Relaxed structures: Ba4Rh2AuZn

One point defect at a time was put into Ba4Rh2AuZn: Zn vacancy; Au vacancy; Zn-on-Au antisite. The perfect cell has 32 atoms. Its lattice was held, and the atoms relaxed.

Ba4Rh2AuZn (P-6m2), relaxed in r2SCAN+SOC:
{"group": "P-6m2", "cell": {"a": 4.541, "c": 17.031}, "sites": [["Au", "1a", 0, 0, 0], ["Ba", "2g", 0, 0, 0.3793], ["Ba", "2h", "1/3", "2/3", 0.1209], ["Rh", "1e", "2/3", "1/3", 0], ["Rh", "1f", "2/3", "1/3", 0.5], ["Zn", "1d", "1/3", "2/3", 0.5]]}

A neutral Zn vacancy in Ba4Rh2AuZn (P-6m2), 32-atom cell, relaxed in r2SCAN:
{"group": "P-6m2", "cell": {"a": 9.104, "c": 16.988}, "sites": [["Au", "1a", 0, 0, 0], ["Au", "3j", 0.0001, 0.5, 0], ["Ba", "2g", 0, 0, 0.38], ["Ba", "2i", "2/3", "1/3", 0.1208], ["Ba", "6n", 0.1668, 0.3335, 0.1213], ["Ba", "6n", 0.5073, 0.0147, 0.3853], ["Rh", "1c", "1/3", "2/3", 0], ["Rh", "1d", "1/3", "2/3", 0.5], ["Rh", "3j", 0.3333, 0.1666, 0], ["Rh", "3k", 0.3016, 0.1508, 0.5], ["Zn", "3k", 0.1693, 0.3386, 0.5]]}

A neutral Zn vacancy in Ba4Rh2AuZn (P-6m2), 32-atom cell, relaxed in PBEsol:
{"group": "P-6m2", "cell": {"a": 9.012, "c": 16.351}, "sites": [["Au", "1c", "1/3", "2/3", 0], ["Au", "3j", 0.3334, 0.1667, 0], ["Ba", "2g", 0, 0, 0.1231], ["Ba", "2h", "1/3", "2/3", 0.3787], ["Ba", "6n", 0.3177, 0.1588, 0.3835], ["Ba", "6n", 0.5001, 0.0002, 0.1238], ["Rh", "1e", "2/3", "1/3", 0], ["Rh", "1f", "2/3", "1/3", 0.5], ["Rh", "3j", 0.1667, 0.3335, 0], ["Rh", "3k", 0.1789, 0.3578, 0.5], ["Zn", "3k", 0.5024, 0.0049, 0.5]]}

A neutral Zn vacancy in Ba4Rh2AuZn (P-6m2), 32-atom cell, relaxed in r2SCAN+SOC:
{"group": "P-6m2", "cell": {"a": 9.083, "c": 17.031}, "sites": [["Au", "1c", "1/3", "2/3", 0], ["Au", "3j", 0.3334, 0.1667, 0], ["Ba", "2g", 0, 0, 0.1209], ["Ba", "2h", "1/3", "2/3", 0.38], ["Ba", "6n", 0.3187, 0.1593, 0.3852], ["Ba", "6n", 0.5001, 0.0002, 0.1214], ["Rh", "1e", "2/3", "1/3", 0], ["Rh", "1f", "2/3", "1/3", 0.5], ["Rh", "3j", 0.1667, 0.3335, 0], ["Rh", "3k", 0.1821, 0.3642, 0.5], ["Zn", "3k", 0.5026, 0.0052, 0.5]]}

A neutral Au vacancy in Ba4Rh2AuZn (P-6m2), 32-atom cell, relaxed in r2SCAN:
{"group": "P-6m2", "cell": {"a": 9.104, "c": 16.988}, "sites": [["Au", "3j", 0.1741, 0.3482, 0], ["Ba", "2h", "1/3", "2/3", 0.1149], ["Ba", "2i", "2/3", "1/3", 0.3796], ["Ba", "6n", 0.1671, 0.3342, 0.379], ["Ba", "6n", 0.338, 0.169, 0.1159], ["Rh", "1a", 0, 0, 0], ["Rh", "1b", 0, 0, 0.5], ["Rh", "3j", 0.5634, 0.1267, 0], ["Rh", "3k", 0.0002, 0.5001, 0.5], ["Zn", "1d", "1/3", "2/3", 0.5], ["Zn", "3k", 0.3328, 0.1664, 0.5]]}

A neutral Au vacancy in Ba4Rh2AuZn (P-6m2), 32-atom cell, relaxed in PBEsol:
{"group": "P-6m2", "cell": {"a": 9.012, "c": 16.351}, "sites": [["Au", "3j", 0.509, 0.0181, 0], ["Ba", "2g", 0, 0, 0.3777], ["Ba", "2i", "2/3", "1/3", 0.1178], ["Ba", "6n", 0.1646, 0.3292, 0.1178], ["Ba", "6n", 0.5003, 0.0005, 0.3772], ["Rh", "1c", "1/3", "2/3", 0], ["Rh", "1d", "1/3", "2/3", 0.5], ["Rh", "3j", 0.2105, 0.1053, 0], ["Rh", "3k", 0.3334, 0.1667, 0.5], ["Zn", "1f", "2/3", "1/3", 0.5], ["Zn", "3k", 0.1669, 0.3338, 0.5]]}

A neutral Au vacancy in Ba4Rh2AuZn (P-6m2), 32-atom cell, relaxed in r2SCAN+SOC:
{"group": "P-6m2", "cell": {"a": 9.083, "c": 17.031}, "sites": [["Au", "3j", 0.5068, 0.0135, 0], ["Ba", "2g", 0, 0, 0.3795], ["Ba", "2i", "2/3", "1/3", 0.1141], ["Ba", "6n", 0.1643, 0.3286, 0.1161], ["Ba", "6n", 0.5004, 0.0008, 0.3789], ["Rh", "1c", "1/3", "2/3", 0], ["Rh", "1d", "1/3", "2/3", 0.5], ["Rh", "3j", 0.2079, 0.1039, 0], ["Rh", "3k", 0.3335, 0.1668, 0.5], ["Zn", "1f", "2/3", "1/3", 0.5], ["Zn", "3k", 0.1669, 0.3339, 0.5]]}

A neutral Zn-on-Au antisite in Ba4Rh2AuZn (P-6m2), 32-atom cell, relaxed in r2SCAN:
{"group": "P-6m2", "cell": {"a": 9.104, "c": 16.988}, "sites": [["Au", "3j", 0.5032, 0.0064, 0], ["Ba", "2g", 0, 0, 0.3797], ["Ba", "2i", "2/3", "1/3", 0.1196], ["Ba", "6n", 0.1681, 0.3363, 0.1197], ["Ba", "6n", 0.5001, 0.0002, 0.3797], ["Rh", "1c", "1/3", "2/3", 0], ["Rh", "1d", "1/3", "2/3", 0.5], ["Rh", "3j", 0.312, 0.156, 0], ["Rh", "3k", 0.3332, 0.1666, 0.5], ["Zn", "1a", 0, 0, 0], ["Zn", "1f", "2/3", "1/3", 0.5], ["Zn", "3k", 0.1667, 0.3333, 0.5]]}

A neutral Zn-on-Au antisite in Ba4Rh2AuZn (P-6m2), 32-atom cell, relaxed in PBEsol:
{"group": "P-6m2", "cell": {"a": 9.012, "c": 16.351}, "sites": [["Au", "3j", 0.5034, 0.0067, 0], ["Ba", "2g", 0, 0, 0.378], ["Ba", "2i", "2/3", "1/3", 0.122], ["Ba", "6n", 0.1682, 0.3363, 0.1218], ["Ba", "6n", 0.5, 0.0001, 0.378], ["Rh", "1c", "1/3", "2/3", 0], ["Rh", "1d", "1/3", "2/3", 0.5], ["Rh", "3j", 0.3132, 0.1566, 0], ["Rh", "3k", 0.3332, 0.1666, 0.5], ["Zn", "1a", 0, 0, 0], ["Zn", "1f", "2/3", "1/3", 0.5], ["Zn", "3k", 0.1666, 0.3333, 0.5]]}

A neutral Zn-on-Au antisite in Ba4Rh2AuZn (P-6m2), 32-atom cell, relaxed in r2SCAN+SOC:
{"group": "P-6m2", "cell": {"a": 9.083, "c": 17.031}, "sites": [["Au", "3j", 0.5029, 0.0059, 0], ["Ba", "2g", 0, 0, 0.3795], ["Ba", "2i", "2/3", "1/3", 0.1196], ["Ba", "6n", 0.1682, 0.3365, 0.1199], ["Ba", "6n", 0.5001, 0.0001, 0.3795], ["Rh", "1c", "1/3", "2/3", 0], ["Rh", "1d", "1/3", "2/3", 0.5], ["Rh", "3j", 0.3133, 0.1566, 0], ["Rh", "3k", 0.3332, 0.1666, 0.5], ["Zn", "1a", 0, 0, 0], ["Zn", "1f", "2/3", "1/3", 0.5], ["Zn", "3k", 0.1667, 0.3333, 0.5]]}
